Relaxed structures from a DFT study of C on O's site in BeO (P63mc)

They can include metastable forms and reference structures, such as a clean host or a free molecule. Learned potentials proposed many of the starting structures, and made any amorphous part.

A periodic cell (Be112CO111, net moment 2 μB), relaxed in r2SCAN:
224
Lattice="-1.3454 11.6517 -4.3705 -9.4179 6.991 4.3705 9.4179 -2.3303 8.741" pbc="T T T"
O -1.346 8.534 -2.718
O -2.711 10.83 -2.711
O 0.02 10.83 -2.71
O -4.028 13.187 -2.703
Be -1.346 10.083 -2.178
Be -2.738 12.324 -2.085
O 0 3.178 -0.618
O -1.351 5.454 -0.544
O -2.694 7.77 -0.534
O 0.001 7.772 -0.535
O -4.043 10.087 -0.527
O -1.346 10.093 -0.522
O 1.352 10.088 -0.527
O -5.388 12.424 -0.53
O -2.721 12.398 -0.475
O -6.725 14.759 -0.536
Be 0 1.644 -0.124
Be -1.344 3.901 -0.022
Be -2.695 6.219 -0.002
Be 0 6.221 -0.007
Be -4.042 8.537 0.004
Be -1.347 8.54 0.004
Be 1.351 8.539 0.004
Be -5.385 10.87 0.003
Be -2.697 10.85 0.032
Be 0.006 10.851 0.031
Be 2.695 10.871 0.005
Be -6.729 13.206 -0.001
Be -4.05 13.203 0.02
Be -1.346 13.193 -0.02
Be -8.072 15.536 -0.002
C 0 1.524 1.6
O -1.359 3.923 1.639
O 1.359 3.924 1.638
O -2.699 6.224 1.65
O 0 6.225 1.649
O -6.725 8.546 1.642
O -8.062 10.885 1.628
O -9.418 13.204 1.646
O -6.723 13.206 1.649
O -1.346 13.205 1.647
O -4.032 3.881 1.652
O -5.384 6.213 1.652
O 2.697 6.226 1.651
O -4.041 8.544 1.655
O -1.348 8.543 1.657
O 1.349 8.545 1.655
O 4.04 8.55 1.652
O -5.38 10.874 1.654
O -2.693 10.864 1.671
O 0 10.864 1.67
O 2.691 10.875 1.656
O -4.042 13.206 1.663
O -8.065 15.522 1.65
O -5.379 15.535 1.65
Be -2.683 3.098 2.185
Be 2.681 3.098 2.187
Be 0 3.242 2.164
Be -4.038 5.437 2.185
Be 4.037 5.437 2.184
Be -1.356 5.465 2.182
Be 1.356 5.466 2.183
Be -5.386 7.767 2.188
Be -2.697 7.772 2.188
Be 0.001 7.774 2.187
Be 2.698 7.775 2.188
Be -6.728 10.098 2.179
Be -4.041 10.094 2.195
Be -1.346 10.093 2.199
Be 1.35 10.096 2.195
Be 4.04 10.102 2.188
Be -8.069 12.434 2.176
Be -5.384 12.426 2.19
Be -2.69 12.427 2.187
Be -0.001 12.428 2.187
Be -9.416 14.755 2.183
Be -6.721 14.754 2.185
Be -4.036 14.758 2.188
Be -8.056 17.063 2.19
Be 1.391 0.673 2.284
O 4.042 0.773 3.842
O -2.688 3.103 3.838
O -0.001 3.115 3.821
O 2.687 3.103 3.839
O 5.38 3.106 3.836
O -6.728 5.438 3.837
O -4.036 5.437 3.836
O -1.348 5.442 3.833
O 1.347 5.441 3.834
O 4.034 5.436 3.834
O -8.066 7.772 3.805
O -5.387 7.769 3.84
O -2.694 7.77 3.839
O 0 7.77 3.837
O 2.693 7.77 3.838
O 5.384 7.77 3.836
O -6.733 10.1 3.834
O -4.041 10.097 3.843
O -1.346 10.096 3.845
O 1.35 10.099 3.842
O 4.042 10.101 3.84
O -8.067 12.445 3.828
O -5.383 12.427 3.84
O -2.691 12.428 3.839
O 0.001 12.428 3.839
O -6.721 14.76 3.836
O -4.036 14.759 3.837
O 1.374 0.747 3.895
Be -8.073 10.892 4.348
Be 2.704 1.551 4.391
Be 5.385 1.553 4.371
Be -4.036 3.883 4.369
Be -1.349 3.885 4.369
Be 1.348 3.884 4.37
Be 4.035 3.882 4.369
Be -8.076 6.224 4.371
Be -5.384 6.214 4.37
Be -2.694 6.216 4.37
Be 0 6.216 4.368
Be 2.694 6.216 4.37
Be 5.381 6.215 4.368
Be -6.743 8.542 4.377
Be -4.042 8.544 4.373
Be -1.347 8.545 4.373
Be 1.347 8.546 4.372
Be 4.04 8.546 4.371
Be 6.732 8.555 4.37
Be -5.387 10.873 4.374
Be -2.694 10.874 4.373
Be 0.001 10.875 4.372
Be 2.697 10.875 4.373
Be -6.723 13.211 4.37
Be -4.036 13.205 4.371
Be -1.345 13.205 4.37
Be -5.378 15.538 4.372
O 6.725 -0.773 6.012
O 2.696 1.553 6.034
O 5.382 1.552 6.023
O -1.345 3.883 6.018
O 1.344 3.882 6.019
O 4.032 3.88 6.021
O 6.721 3.885 6.017
O -5.379 6.208 6.024
O -2.691 6.213 6.02
O -0.001 6.213 6.017
O 2.689 6.211 6.02
O 5.374 6.201 6.019
O -6.736 8.527 6.037
O -4.039 8.542 6.023
O -1.346 8.544 6.022
O 1.345 8.544 6.021
O 4.034 8.538 6.023
O -5.388 10.871 6.024
O -2.694 10.875 6.022
O 0 10.877 6.021
O 2.693 10.873 6.023
O -4.036 13.205 6.022
O -1.345 13.206 6.022
O 1.346 13.204 6.022
O -2.689 15.535 6.015
Be 6.729 0.778 6.55
Be 8.068 3.113 6.546
Be 4.04 0.776 6.562
Be 0 3.102 6.552
Be 2.69 3.105 6.559
Be 5.38 3.105 6.554
Be -4.033 5.435 6.556
Be -1.345 5.437 6.552
Be 1.344 5.436 6.552
Be 4.032 5.429 6.554
Be 6.724 5.434 6.555
Be 5.366 7.741 6.561
Be -5.376 7.762 6.561
Be -2.692 7.768 6.553
Be -0.001 7.768 6.551
Be 2.689 7.764 6.553
Be -4.04 10.097 6.556
Be -1.347 10.101 6.551
Be 1.345 10.1 6.552
Be 4.03 10.092 6.561
Be -2.691 12.429 6.556
Be 0 12.43 6.557
Be 2.693 12.428 6.555
Be -4.034 14.76 6.556
Be -1.345 14.761 6.555
O 8.067 -1.549 8.175
O 4.04 0.776 8.211
O 6.732 0.778 8.205
O 0 3.107 8.203
O 2.69 3.107 8.207
O 5.381 3.106 8.207
O -4.033 5.437 8.206
O -1.345 5.437 8.202
O 1.344 5.436 8.202
O 4.033 5.431 8.205
O -2.692 7.768 8.2
O -0.001 7.771 8.2
O 2.69 7.765 8.201
O -1.347 10.102 8.199
O 1.345 10.101 8.2
O -2.692 12.43 8.207
O 0 12.43 8.207
O -1.345 14.761 8.209
Be 6.743 -0.779 8.748
Be 2.692 1.553 8.742
Be 5.386 1.552 8.742
Be -1.344 3.882 8.737
Be 1.345 3.881 8.737
Be 4.035 3.88 8.742
Be -2.69 6.217 8.735
Be 0 6.216 8.73
Be 2.691 6.213 8.735
Be 1.35 8.549 8.727
Be -1.351 8.55 8.727
Be -2.692 10.877 8.738
Be -0.001 10.876 8.736
Be -1.346 13.206 8.742
O 1.345 3.882 10.386
O 0 6.222 10.379
O -1.355 8.555 10.37
Be 2.689 3.106 10.927
Be -1.35 5.438 10.907
Be 1.35 5.437 10.907
Be 0 7.797 10.876

A periodic cell (Be112CO111, charge +2), relaxed in r2SCAN:
224
Lattice="-1.3454 11.6517 -4.3705 -9.4179 6.991 4.3705 9.4179 -2.3303 8.741" pbc="T T T"
O -1.343 8.544 -2.722
O -2.692 10.872 -2.736
O 0.001 10.871 -2.737
O -3.989 13.226 -2.739
Be -1.345 10.081 -2.184
Be -2.884 12.301 -2.125
O -2.679 12.441 -0.572
O -1.331 5.414 -0.515
O -2.685 7.77 -0.535
O -0.001 7.763 -0.53
O -4.028 10.104 -0.54
O -1.345 10.102 -0.542
O 1.337 10.103 -0.542
O -5.37 12.434 -0.542
O -6.721 14.752 -0.532
Be -0.001 1.216 -0.267
O -0.001 2.824 0.012
Be -2.703 6.236 0.012
Be 0 6.226 0.029
Be -4.032 8.546 0.002
Be -1.344 8.544 0.007
Be 1.342 8.547 0.007
Be -5.371 10.878 0.002
Be -2.682 10.864 0.011
Be -0.007 10.863 0.012
Be -6.722 13.21 0.003
Be -4.045 13.226 0.015
Be -8.066 15.516 -0.004
Be -9.39 17.8 -0.032
Be -1.474 3.965 0.123
C -0.001 2.083 1.19
O -5.384 6.218 1.65
O -6.718 8.55 1.635
O -4.04 8.562 1.649
O 4.04 8.557 1.648
O -8.077 10.867 1.65
O -2.694 10.887 1.644
O -0.004 10.887 1.645
O 2.687 10.884 1.646
O -4.04 13.207 1.647
O -1.348 13.212 1.631
O -4.04 3.889 1.656
O -1.411 4.009 1.726
O 1.409 4.008 1.726
O -2.708 6.258 1.66
O -0.001 6.253 1.676
O 2.706 6.256 1.658
O -1.348 8.565 1.655
O 1.345 8.565 1.655
O -5.391 10.878 1.653
O -9.417 13.196 1.659
O -6.734 13.197 1.656
O -8.074 15.526 1.65
O -5.391 15.539 1.654
Be 1.539 0.648 2.245
Be -2.708 3.148 2.229
Be 2.707 3.147 2.229
Be 4.04 5.449 2.191
Be -4.042 5.453 2.191
Be -1.373 5.539 2.237
Be 1.371 5.538 2.236
Be -5.371 7.77 2.177
Be -2.698 7.802 2.193
Be -0.001 7.806 2.199
Be 2.697 7.799 2.191
Be -6.726 10.093 2.184
Be -4.039 10.109 2.184
Be -1.348 10.112 2.191
Be 1.343 10.113 2.187
Be 4.025 10.103 2.175
Be -8.079 12.43 2.194
Be -5.386 12.429 2.189
Be -2.692 12.436 2.184
Be -0.003 12.436 2.184
Be -9.419 14.754 2.19
Be -6.728 14.754 2.188
Be -4.045 14.762 2.188
Be -8.053 17.056 2.185
Be -0.001 3.366 2.31
O -8.014 7.677 3.749
O 1.332 0.788 3.797
O 4.023 0.785 3.826
O 5.381 3.109 3.841
O -6.712 5.409 3.828
O -4.034 5.446 3.84
O 4.03 5.436 3.84
O 5.365 7.742 3.827
O -5.38 7.774 3.833
O -2.695 7.788 3.845
O 2.69 7.784 3.843
O -6.754 10.098 3.849
O -4.042 10.107 3.834
O -1.348 10.11 3.838
O 1.345 10.11 3.838
O 4.035 10.106 3.833
O -5.391 12.428 3.841
O -2.693 12.432 3.829
O 0 12.433 3.829
O -6.736 14.761 3.836
O -4.049 14.754 3.83
O -2.693 3.117 3.854
O 2.691 3.114 3.853
O -0.001 3.158 3.877
O -1.349 5.477 3.872
O 1.346 5.476 3.872
O -0.001 7.792 3.851
O -8.086 12.405 3.855
Be -6.72 8.531 4.337
Be 6.699 8.479 4.339
Be 5.374 10.863 4.337
Be -2.698 15.513 4.348
Be 4.03 -0.774 4.37
Be 0 1.585 4.362
Be 2.697 1.572 4.384
Be 5.373 1.561 4.372
Be -4.045 3.895 4.38
Be -1.363 3.921 4.406
Be 1.362 3.92 4.405
Be 4.043 3.89 4.382
Be -5.379 6.212 4.362
Be -2.702 6.239 4.386
Be -0.001 6.248 4.399
Be 2.7 6.234 4.385
Be 5.376 6.197 4.365
Be 4.033 8.546 4.361
Be -4.036 8.557 4.367
Be -1.347 8.561 4.377
Be 1.345 8.56 4.376
Be -5.364 10.882 4.377
Be -2.691 10.882 4.369
Be -0.001 10.883 4.369
Be 2.687 10.881 4.364
Be -6.715 13.228 4.382
Be -4.037 13.204 4.369
Be -1.346 13.201 4.364
Be 1.345 13.202 4.366
Be -5.387 15.54 4.367
Be -7.944 10.956 4.493
O 6.718 -0.77 6.005
O 2.689 1.557 6.016
O 5.388 1.552 6.025
O -1.354 3.894 6.034
O 1.352 3.894 6.034
O 4.045 3.884 6.027
O 6.738 3.876 6.03
O -5.393 6.222 6.018
O -2.702 6.224 6.03
O 0 6.227 6.049
O 2.702 6.223 6.031
O 5.386 6.207 6.02
O -1.345 8.549 6.036
O 1.345 8.549 6.036
O -6.776 8.565 6.001
O -4.047 8.553 6.019
O 4.047 8.554 6.018
O -5.38 10.879 6.026
O -2.692 10.875 6.02
O 0.002 10.875 6.021
O 2.7 10.878 6.018
O -4.037 13.2 6.017
O -1.345 13.194 6.015
O 1.348 13.196 6.016
O -2.695 15.51 5.99
Be -2.697 7.775 6.55
Be 2.696 7.771 6.549
Be -1.346 10.108 6.549
Be 1.344 10.107 6.549
Be -4.045 14.746 6.541
Be -1.346 14.738 6.53
Be 4.036 0.78 6.554
Be 6.724 0.772 6.554
Be -0.001 3.112 6.551
Be 2.699 3.109 6.558
Be 5.387 3.106 6.561
Be 8.08 3.109 6.565
Be -4.04 5.439 6.556
Be -1.357 5.445 6.555
Be 1.356 5.444 6.555
Be 4.041 5.432 6.559
Be 6.732 5.432 6.556
Be 5.362 7.735 6.555
Be -5.353 7.767 6.554
Be -0.001 7.777 6.555
Be -4.032 10.107 6.56
Be 4.008 10.096 6.556
Be -2.691 12.424 6.552
Be 0.001 12.424 6.551
Be 2.688 12.431 6.558
O 8.012 -1.644 8.119
O 4.042 0.779 8.204
O 6.753 0.777 8.22
O -0.001 3.101 8.193
O 2.701 3.101 8.201
O 5.391 3.106 8.214
O -4.047 5.442 8.202
O -1.355 5.432 8.205
O 1.354 5.431 8.204
O 4.045 5.438 8.207
O -2.702 7.773 8.201
O 2.704 7.773 8.201
O -1.346 10.101 8.206
O 1.352 10.102 8.204
O -2.692 12.421 8.207
O 0.002 12.419 8.207
O -1.346 14.742 8.196
O 0.001 7.766 8.26
Be 5.363 1.559 8.747
Be 1.352 3.861 8.719
Be 4.038 3.883 8.74
Be -2.708 6.217 8.726
Be 0 6.16 8.683
Be 2.707 6.215 8.726
Be -1.387 8.568 8.696
Be 1.389 8.568 8.696
Be -2.693 10.877 8.744
Be 0.001 10.876 8.741
Be -1.345 13.186 8.735
O 1.349 3.857 10.362
O 0 6.189 10.385
Be 0 7.749 10.438
O -1.341 8.536 10.392
Be 2.699 3.09 10.912
Be -1.393 5.396 10.851
Be 1.393 5.394 10.852

A periodic cell (Be112CO111, charge +4), relaxed in r2SCAN with forces of up to 0.13 eV/Å left:
224
Lattice="-1.3454 11.6517 -4.3705 -9.4179 6.991 4.3705 9.4179 -2.3303 8.741" pbc="T T T"
Be -2.812 12.354 -2.969
O -2.699 10.776 -2.778
O 0.015 10.81 -2.774
O -4.095 13.222 -2.774
O -1.338 8.509 -2.727
Be -1.346 10.017 -2.222
C -1.822 12.6 -1.526
O 0.004 3.12 -0.535
O -1.344 5.432 -0.524
O -2.699 7.751 -0.537
O 0.004 7.753 -0.53
O -4.022 10.103 -0.535
O -1.358 10.062 -0.542
O 1.321 10.106 -0.548
O -5.374 12.434 -0.541
O -2.617 12.529 -0.476
O -6.72 14.754 -0.535
Be -9.402 17.809 -0.067
Be -1.351 3.893 -0.007
Be -2.701 6.201 -0.001
Be 0.006 6.197 0.004
Be -4.049 8.514 0.003
Be -1.361 8.451 0.007
Be 1.365 8.484 0.005
Be -5.385 10.878 0.007
Be 2.69 10.87 0.014
Be -6.748 13.205 -0.001
Be -4.172 13.287 0.03
Be -8.067 15.513 -0.013
Be -0.017 10.524 0.117
Be -2.7 10.679 0.088
O -1.344 8.546 1.649
O 1.343 8.548 1.646
O 4.033 8.544 1.646
O -4.033 8.551 1.648
O -8.065 10.878 1.649
O -0.008 10.879 1.628
O 2.682 10.875 1.648
O -6.719 13.197 1.65
O -4.024 13.209 1.635
O -8.062 15.508 1.648
O -4.034 3.889 1.653
O -1.343 3.879 1.665
O 1.336 3.87 1.675
O -5.378 6.214 1.652
O -2.699 6.224 1.652
O 0.001 6.211 1.665
O 2.698 6.22 1.651
O -6.716 8.546 1.654
O -5.376 10.876 1.651
O -2.686 10.876 1.654
O -9.413 13.19 1.655
O -1.316 13.242 1.708
O -5.379 15.535 1.656
Be 1.67 0.576 2.025
Be -2.714 3.116 2.189
Be 2.705 3.121 2.193
Be -4.041 5.442 2.191
Be 4.043 5.441 2.184
Be -1.379 5.507 2.197
Be 1.376 5.504 2.198
Be -5.364 7.761 2.18
Be -2.7 7.775 2.196
Be 0.001 7.773 2.201
Be 2.697 7.773 2.191
Be -6.721 10.106 2.179
Be -4.057 10.091 2.207
Be -1.359 10.082 2.229
Be 1.366 10.086 2.21
Be 4.018 10.083 2.176
Be -8.065 12.432 2.187
Be -5.388 12.421 2.194
Be -2.709 12.424 2.22
Be 0.023 12.424 2.215
Be -9.408 14.726 2.179
Be -6.715 14.739 2.182
Be -4.043 14.77 2.208
Be -8.028 17.015 2.162
Be -0.008 3.522 2.337
O 0.765 0.908 3.296
Be -9.388 8.558 3.748
O 4.02 0.784 3.831
O -2.692 3.124 3.841
O 5.378 3.106 3.841
O -6.712 5.423 3.825
O -4.035 5.446 3.843
O 4.035 5.445 3.837
O -1.357 5.47 3.845
O 1.355 5.461 3.845
O -8.051 7.754 3.849
O -5.371 7.768 3.833
O -2.69 7.779 3.84
O 0.001 7.777 3.842
O 2.691 7.776 3.837
O 5.373 7.755 3.817
O -6.727 10.102 3.839
O -4.038 10.102 3.841
O -1.347 10.102 3.84
O 1.338 10.099 3.833
O 4.019 10.097 3.817
O -8.067 12.42 3.848
O -5.377 12.428 3.835
O -2.691 12.43 3.834
O 0.008 12.425 3.83
O -6.723 14.752 3.833
O -4.036 14.76 3.844
O 2.682 3.108 3.852
O -0.017 3.224 3.892
Be 6.738 8.402 4.297
Be -6.684 8.564 4.321
Be 5.444 1.566 4.374
Be -4.062 3.908 4.377
Be 4.08 3.939 4.381
Be -1.413 3.975 4.431
Be 1.391 3.968 4.436
Be -5.375 6.213 4.358
Be -2.705 6.242 4.384
Be -0.001 6.244 4.391
Be 2.702 6.241 4.384
Be 5.383 6.199 4.369
Be -1.343 8.549 4.383
Be 1.344 8.548 4.382
Be 4.027 8.541 4.366
Be -4.023 8.553 4.369
Be -8.06 10.879 4.365
Be -5.373 10.883 4.375
Be -2.693 10.875 4.383
Be -0.002 10.872 4.385
Be 2.667 10.874 4.379
Be -6.717 13.199 4.369
Be -4.038 13.202 4.377
Be -1.342 13.196 4.378
Be 1.347 13.202 4.383
Be -5.384 15.532 4.371
Be -2.699 15.528 4.376
Be 3.033 1.755 4.516
Be -0.028 1.837 4.6
O 6.722 -0.779 6.041
O 2.695 1.558 6.011
O 5.376 1.55 6.014
O 4.032 3.88 6.02
O 6.725 3.874 6.022
O -5.385 6.214 6.029
O -2.691 6.22 6.037
O -0.002 6.221 6.04
O 2.691 6.22 6.032
O 5.376 6.198 6.022
O -6.69 8.549 6.001
O -4.021 8.548 6.026
O -1.339 8.546 6.029
O 1.347 8.544 6.028
O 4.043 8.543 6.018
O -5.391 10.873 6.031
O -2.693 10.874 6.023
O -0.001 10.871 6.02
O 2.683 10.87 6.02
O -4.036 13.198 6.019
O -1.343 13.194 6.014
O 1.35 13.197 6.019
O -2.695 15.531 6.043
O -1.348 3.9 6.053
O 1.352 3.905 6.053
Be 6.727 0.796 6.547
Be 6.718 5.414 6.548
Be -5.307 7.761 6.543
Be 4.004 10.087 6.55
Be -4.058 14.736 6.542
Be -1.331 14.728 6.529
Be 4.061 0.757 6.586
Be 2.695 3.141 6.6
Be 5.384 3.11 6.562
Be 8.071 3.116 6.557
Be 0.006 3.173 6.636
Be -4.026 5.432 6.561
Be 4.031 5.438 6.562
Be -1.347 5.463 6.581
Be 1.348 5.472 6.581
Be 5.349 7.732 6.554
Be -2.672 7.775 6.556
Be 0.004 7.779 6.564
Be 2.687 7.773 6.559
Be -4.027 10.106 6.554
Be -1.343 10.101 6.557
Be 1.337 10.097 6.557
Be -2.689 12.42 6.553
Be 0.006 12.415 6.552
Be 2.688 12.422 6.554
O 4.037 0.776 8.209
O 6.724 0.798 8.194
O 0 3.119 8.239
O 2.691 3.107 8.216
O 5.376 3.107 8.206
O -4.049 5.443 8.214
O -1.343 5.445 8.248
O 1.34 5.448 8.241
O 4.033 5.435 8.209
O -2.684 7.765 8.213
O 0.006 7.76 8.235
O 2.704 7.773 8.21
O -1.344 10.095 8.207
O 1.347 10.094 8.207
O -2.691 12.422 8.206
O 0.008 12.413 8.203
O -1.329 14.725 8.176
O 8.1 -1.55 8.421
Be 6.606 -0.702 8.694
Be 5.366 1.575 8.747
Be 4.039 3.884 8.749
Be -2.703 6.22 8.735
Be 0.005 6.222 8.729
Be 2.703 6.225 8.74
Be -1.337 8.554 8.734
Be 1.359 8.55 8.735
Be -2.678 10.873 8.741
Be 0.003 10.863 8.739
Be -1.332 13.157 8.726
Be 1.355 3.884 8.754
O 1.357 3.872 10.396
O -1.349 8.551 10.389
O -0.011 6.203 10.537
Be -1.398 5.404 10.803
Be 2.713 3.085 10.917
Be 1.42 5.394 10.88
Be 0.002 7.852 10.886

A periodic cell (Be112CO111, charge -1, net moment 1 μB), relaxed in r2SCAN:
224
Lattice="-1.3454 11.6517 -4.3705 -9.4179 6.991 4.3705 9.4179 -2.3303 8.741" pbc="T T T"
O -1.348 8.546 -2.721
O 0.047 10.808 -2.735
O -2.709 10.874 -2.729
O -4.117 13.219 -2.733
Be -1.337 10.118 -2.192
Be -2.823 12.439 -2.181
O -0.004 3.128 -0.563
O -1.351 5.449 -0.542
O -2.692 7.775 -0.537
O 0 7.771 -0.535
O -4.043 10.093 -0.534
O -1.343 10.106 -0.537
O 1.362 10.079 -0.529
O -5.398 12.428 -0.53
O -2.754 12.401 -0.54
O -6.727 14.756 -0.534
Be 0.013 1.551 0.032
Be -1.348 3.887 -0.01
Be -2.693 6.223 -0.003
Be -0.004 6.218 -0.002
Be -4.038 8.549 -0.001
Be 1.351 8.54 0.003
Be -1.345 8.556 -0.003
Be -5.383 10.877 0.001
Be -2.688 10.885 0.009
Be 0.01 10.877 0.016
Be -6.731 13.204 0.004
Be -4.034 13.208 0.017
Be -8.07 15.534 -0.001
O 1.335 3.901 1.642
O -1.401 3.954 1.636
O -5.385 6.22 1.647
O -2.707 6.239 1.649
O -6.722 8.55 1.639
O -4.039 8.552 1.65
O -8.072 10.878 1.644
O -9.421 13.207 1.648
C 0.05 1.53 1.744
O -4.053 3.896 1.65
O -0.006 6.226 1.652
O 2.689 6.218 1.653
O -1.346 8.55 1.651
O 1.347 8.543 1.655
O 4.035 8.545 1.652
O -5.383 10.876 1.652
O -2.693 10.871 1.656
O 0.003 10.864 1.662
O 2.692 10.875 1.653
O -6.728 13.199 1.654
O -4.043 13.206 1.659
O -8.06 15.513 1.65
O -5.378 15.531 1.652
O -1.344 13.203 1.774
Be 1.451 0.706 2.16
Be -2.707 3.119 2.18
Be 2.674 3.089 2.179
Be -0.084 3.214 2.184
Be -4.043 5.446 2.184
Be 1.343 5.444 2.188
Be 4.032 5.435 2.186
Be -1.368 5.473 2.188
Be -5.382 7.772 2.182
Be -2.696 7.783 2.184
Be -0.001 7.775 2.185
Be 2.691 7.769 2.187
Be -6.729 10.098 2.184
Be -4.034 10.106 2.187
Be -1.346 10.108 2.187
Be 1.342 10.102 2.188
Be 4.035 10.1 2.184
Be -8.075 12.428 2.186
Be -5.377 12.427 2.189
Be -2.655 12.448 2.174
Be -0.033 12.447 2.171
Be -6.72 14.748 2.187
Be -9.418 14.761 2.184
Be -4.029 14.752 2.189
Be -8.05 17.06 2.189
Be 0.026 1.541 3.614
O 4.061 0.772 3.842
O -2.693 3.108 3.834
O 2.685 3.1 3.833
O 5.381 3.108 3.838
O -0.008 3.178 3.831
O -6.717 5.43 3.829
O -4.034 5.438 3.836
O 1.348 5.446 3.838
O 4.034 5.436 3.837
O -1.353 5.453 3.84
O -8.044 7.753 3.793
O -5.37 7.763 3.829
O -2.689 7.773 3.836
O -0.001 7.771 3.837
O 2.691 7.769 3.838
O 5.377 7.768 3.836
O -6.73 10.097 3.833
O -4.04 10.097 3.841
O -1.348 10.098 3.842
O 1.344 10.095 3.84
O 4.028 10.098 3.831
O -8.076 12.433 3.834
O -5.386 12.425 3.841
O -6.722 14.752 3.839
O -4.037 14.757 3.841
O 1.431 0.727 3.851
O -2.706 12.42 3.861
O 0.012 12.421 3.861
Be -1.347 13.206 4.35
Be 4.041 -0.78 4.372
Be 2.693 1.543 4.386
Be 5.387 1.552 4.373
Be -4.034 3.882 4.37
Be -1.346 3.881 4.386
Be 1.338 3.876 4.378
Be 4.027 3.879 4.367
Be -8.065 6.218 4.363
Be -5.378 6.212 4.369
Be -2.691 6.219 4.373
Be -0.001 6.215 4.371
Be 2.689 6.214 4.371
Be 5.38 6.217 4.368
Be -6.726 8.536 4.365
Be -4.035 8.546 4.37
Be -1.345 8.549 4.371
Be 1.345 8.545 4.37
Be 4.035 8.547 4.369
Be 6.729 8.56 4.365
Be -8.085 10.868 4.367
Be -5.388 10.871 4.373
Be -2.696 10.879 4.374
Be -0.002 10.88 4.371
Be 2.686 10.876 4.369
Be -6.729 13.2 4.372
Be -4.036 13.2 4.374
Be 1.341 13.203 4.371
Be -5.378 15.532 4.372
O 6.724 -0.773 6.016
O 2.702 1.555 6.032
O 5.385 1.556 6.023
O -1.351 3.887 6.028
O 1.35 3.886 6.025
O 4.037 3.884 6.02
O 6.725 3.888 6.019
O -5.363 6.203 6.023
O -2.686 6.215 6.024
O 0.001 6.215 6.022
O 2.69 6.215 6.022
O 5.378 6.213 6.019
O -6.652 8.534 6.008
O -4.014 8.544 6.022
O -1.341 8.545 6.023
O 1.343 8.544 6.022
O 4.027 8.545 6.022
O -5.386 10.875 6.024
O -2.696 10.873 6.029
O -0.008 10.873 6.027
O 2.665 10.877 6.021
O -4.043 13.206 6.028
O -1.349 13.206 6.023
O 1.343 13.207 6.024
O -2.695 15.536 6.02
Be 0.001 3.064 6.542
Be -1.346 14.761 6.549
Be 4.033 0.779 6.558
Be 6.728 0.778 6.553
Be 2.685 3.102 6.555
Be 5.38 3.109 6.554
Be 8.07 3.111 6.553
Be -4.027 5.43 6.557
Be -1.342 5.43 6.557
Be 1.344 5.429 6.554
Be 4.034 5.435 6.552
Be 6.728 5.443 6.554
Be -5.349 7.761 6.56
Be -2.681 7.767 6.557
Be 0.001 7.766 6.555
Be 2.687 7.766 6.554
Be 5.376 7.765 6.557
Be -4.04 10.097 6.557
Be -1.351 10.1 6.556
Be 1.332 10.099 6.556
Be 3.998 10.101 6.559
Be -2.692 12.431 6.552
Be -0.006 12.432 6.551
Be 2.682 12.432 6.556
Be -4.036 14.76 6.557
O 8.057 -1.557 8.182
O 4.038 0.777 8.21
O 6.723 0.782 8.201
O -0.001 3.122 8.226
O 2.692 3.108 8.207
O 5.381 3.112 8.205
O -4.029 5.432 8.208
O -1.345 5.44 8.206
O 1.348 5.441 8.204
O 4.036 5.437 8.202
O -2.683 7.768 8.207
O 0.001 7.769 8.204
O 2.689 7.769 8.203
O -1.348 10.1 8.207
O 1.339 10.099 8.207
O -2.692 12.431 8.207
O -0.001 12.43 8.207
O -1.345 14.761 8.201
Be 6.727 -0.774 8.732
Be 5.379 1.557 8.74
Be -1.341 3.883 8.741
Be 1.341 3.882 8.738
Be 4.032 3.885 8.738
Be -2.687 6.214 8.74
Be 0.002 6.213 8.739
Be 2.691 6.216 8.736
Be -1.344 8.546 8.74
Be 1.345 8.545 8.739
Be -2.694 10.879 8.739
Be -0.003 10.878 8.74
Be -1.346 13.213 8.74
O 1.348 3.881 10.385
O 0.001 6.216 10.381
O -1.348 8.549 10.385
Be 2.69 3.109 10.924
Be -1.344 5.439 10.924
Be 1.351 5.435 10.917
Be -0.001 7.768 10.922
